Hexagonal NiAgSn2Al2 from first principles

NiAgSn2Al2 was modelled from AuAgCu2In2 (P-6m2; itself made from Cu2In by substitution) by replacing Cu by Sn, then replacing Au by Sb, then replacing In by Al, then replacing Sb by Ni.

VASP relaxed the cell in PBE, with PBE PAW potentials (Al, Ni, Ag, Sn_d), a 450 eV cutoff, Gaussian smearing of 0.1 eV. A copy was also relaxed with the machine-learned potential PET-OMat-S.

Computing times, on virtual CPUs of a shared server
Method | k-points | One run
PBE (VASP) | 9×9×6 | 65 s on 1 CPU
r2SCAN (VASP) | 9×9×6 | 6.3 min on 1 CPU
PET-OMat-S | n/a | under 1 s on 1 CPU
One run is the wall time to compute the 6-atom cell from scratch, at fixed geometry with those k-points, plus any analysis of its bands, orbitals and charges, which differs between methods.

The cell's proportions changed by 35% as it relaxed. A machine-learned potential finds that this structure, once disturbed, distorts and gains at least 184 meV per atom. The density of states is a broadened average over interpolated bands, and can be 20% or more from the value at the Fermi level itself. The properties listed below are for a state with no moment on Ni.

The crystal is hexagonal (P-6m2). Its primitive cell in JSON:
{"lattice_angstrom": [[4.2918, 0.0, 0.0], [-2.1459, 3.7168, 0.0], [0.0, 0.0, 7.5118]], "species": ["Sn", "Sn", "Ag", "Al", "Al", "Ni"], "fractional": [[0.0, 0.0, 0.7761], [0.0, 0.0, 0.2239], [0.3333, 0.6667, 0.5], [0.6667, 0.3333, 0.5], [0.3333, 0.6667, 0.0], [0.6667, 0.3333, 0.0]]}

Formation energy (eV/atom): PBE gives 0.067, PET-OMat-S gives 0.079
Volume per atom (Å³): PBE gives 19.97, PET-OMat-S gives 19.81
Bulk modulus (GPa): PET-OMat-S gives 65
Density of states at E_F (states/eV per atom): PBE gives 0.37

It has no band gap in PBE.

At 0 K, PET-OMat-S finds it unstable, with imaginary vibration at the zone centre (down to 122i cm⁻¹). In PBE it is unstable against its elements.